Crystal record: Ti3Pt3GeSi2 (P-62m)

Ti3Pt3GeSi2 was built from Ti3Co3GeSi2 (P-62m; itself made from TiCoSi by substitution) by replacing Co by Pt.

Structure relaxed by PBEsol in the program VASP. Relaxed separately: the machine-learned potential PET-OMat-S.

Computing times, on virtual CPUs of a shared server
Method | k-points | Work | Runs | Total CPU time
PBEsol (VASP) | 6×6×9 | 4 cells of 9 atoms, relaxed | 38 | 3.9 h
r2SCAN (VASP) | 6×6×9 | 4 cells of 9 atoms, fixed geometry | 12 | 83 min
PET-OMat-S | n/a | 4 cells of 9 atoms, relaxed, with phonons and elastic constants | 188 | 1.7 min
This crystal was computed as one of a series. A total includes any relaxation, mostly from another method's geometry, and further runs for band edges, spin states, other properties or references, whose cells and meshes can differ.

{"space_group": "P-62m (No. 189)", "abc_angstrom": [6.4, 6.4, 3.789], "angles": [90, 90, 120], "sites": [["Si", "2c", 0.3333, 0.6667, 0], ["Ti", "3g", 0, 0.4171, 0.5], ["Pt", "3f", 0, 0.7334, 0], ["Ge", "1b", 0, 0, 0.5]]}

Formation energy (eV/atom): PBEsol gives −0.951, PET-OMat-S gives −0.871
Volume per atom (Å³): PBEsol gives 14.94, PET-OMat-S gives 15.44
Bulk modulus (GPa): PET-OMat-S gives 173

It has no band gap in PBEsol.

At 0 K, PET-OMat-S finds no imaginary vibration in a supercell of 72 atoms.